Relaxed structures: Zr2CN

One point defect at a time was put into Zr2CN: C vacancy (site 3 of 3); Zr vacancy (site 3 of 6). The perfect cell has 36 atoms. Its lattice was held, and the atoms relaxed.

Zr2CN (P3m1), relaxed in r2SCAN (VASP):
{"group": "P3m1", "cell": {"a": 3.294, "c": 16.1}, "sites": [["C", "1b", "1/3", "2/3", 0.3361], ["C", "1c", "2/3", "1/3", 0.1629], ["C", "1c", "2/3", "1/3", 0.6673], ["N", "1a", 0, 0, 0.5012], ["N", "1a", 0, 0, 0.9956], ["N", "1b", "1/3", "2/3", 0.837], ["Zr", "1a", 0, 0, 0.2489], ["Zr", "1a", 0, 0, 0.7503], ["Zr", "1b", "1/3", "2/3", 0.0835], ["Zr", "1b", "1/3", "2/3", 0.5865], ["Zr", "1c", "2/3", "1/3", 0.4156], ["Zr", "1c", "2/3", "1/3", 0.9151]]}

A neutral C vacancy (site 3 of 3) in Zr2CN (P3m1), 36-atom cell, relaxed in r2SCAN (VASP):
{"group": "P31m", "cell": {"a": 5.705, "c": 16.1}, "sites": [["C", "1a", 0, 0, 0.3324], ["C", "2b", "1/3", "2/3", 0.3321], ["C", "2b", "1/3", "2/3", 0.8362], ["C", "3c", 0, 0.6652, 0.6654], ["N", "3c", 0, 0.334, 0.4986], ["N", "3c", 0, 0.3364, 0.0032], ["N", "3c", 0, 0.6679, 0.1637], ["Zr", "1a", 0, 0, 0.0806], ["Zr", "1a", 0, 0, 0.586], ["Zr", "2b", "1/3", "2/3", 0.0844], ["Zr", "2b", "1/3", "2/3", 0.5827], ["Zr", "3c", 0, 0.3333, 0.2501], ["Zr", "3c", 0, 0.349, 0.7485], ["Zr", "3c", 0, 0.6505, 0.9207], ["Zr", "3c", 0, 0.6674, 0.4142]]}

A neutral C vacancy (site 3 of 3) in Zr2CN (P3m1), 36-atom cell, relaxed in PBEsol (VASP):
{"group": "P31m", "cell": {"a": 5.66, "c": 15.964}, "sites": [["C", "1a", 0, 0, 0.3324], ["C", "2b", "1/3", "2/3", 0.3322], ["C", "2b", "1/3", "2/3", 0.836], ["C", "3c", 0, 0.3349, 0.6658], ["N", "3c", 0, 0.3323, 0.1642], ["N", "3c", 0, 0.6642, 0.0025], ["N", "3c", 0, 0.6661, 0.4987], ["Zr", "1a", 0, 0, 0.081], ["Zr", "1a", 0, 0, 0.5852], ["Zr", "2b", "1/3", "2/3", 0.0845], ["Zr", "2b", "1/3", "2/3", 0.5822], ["Zr", "3c", 0, 0.3327, 0.4147], ["Zr", "3c", 0, 0.3494, 0.9211], ["Zr", "3c", 0, 0.6519, 0.7485], ["Zr", "3c", 0, 0.6667, 0.2495]]}

A neutral Zr vacancy (site 3 of 6) in Zr2CN (P3m1), 36-atom cell, relaxed in r2SCAN (VASP):
{"group": "P31m", "cell": {"a": 5.705, "c": 16.1}, "sites": [["C", "1a", 0, 0, 0.664], ["C", "2b", "1/3", "2/3", 0.6644], ["C", "3c", 0, 0.333, 0.8366], ["C", "3c", 0, 0.3519, 0.3279], ["N", "1a", 0, 0, 0.1639], ["N", "2b", "1/3", "2/3", 0.1623], ["N", "3c", 0, 0.6401, 0.5022], ["N", "3c", 0, 0.667, 0.0043], ["Zr", "1a", 0, 0, 0.9159], ["Zr", "2b", "1/3", "2/3", 0.4172], ["Zr", "2b", "1/3", "2/3", 0.9164], ["Zr", "3c", 0, 0.328, 0.5811], ["Zr", "3c", 0, 0.3342, 0.084], ["Zr", "3c", 0, 0.6651, 0.7495], ["Zr", "3c", 0, 0.6744, 0.255]]}

A neutral Zr vacancy (site 3 of 6) in Zr2CN (P3m1), 36-atom cell, relaxed in PBEsol (VASP):
{"group": "P31m", "cell": {"a": 5.66, "c": 15.964}, "sites": [["C", "1a", 0, 0, 0.6644], ["C", "2b", "1/3", "2/3", 0.6645], ["C", "3c", 0, 0.65, 0.3287], ["C", "3c", 0, 0.6671, 0.8363], ["N", "1a", 0, 0, 0.1647], ["N", "2b", "1/3", "2/3", 0.1632], ["N", "3c", 0, 0.3328, 0.0039], ["N", "3c", 0, 0.3565, 0.5023], ["Zr", "1a", 0, 0, 0.9166], ["Zr", "2b", "1/3", "2/3", 0.4168], ["Zr", "2b", "1/3", "2/3", 0.9171], ["Zr", "3c", 0, 0.3262, 0.2539], ["Zr", "3c", 0, 0.3349, 0.7496], ["Zr", "3c", 0, 0.6659, 0.0841], ["Zr", "3c", 0, 0.6723, 0.5805]]}
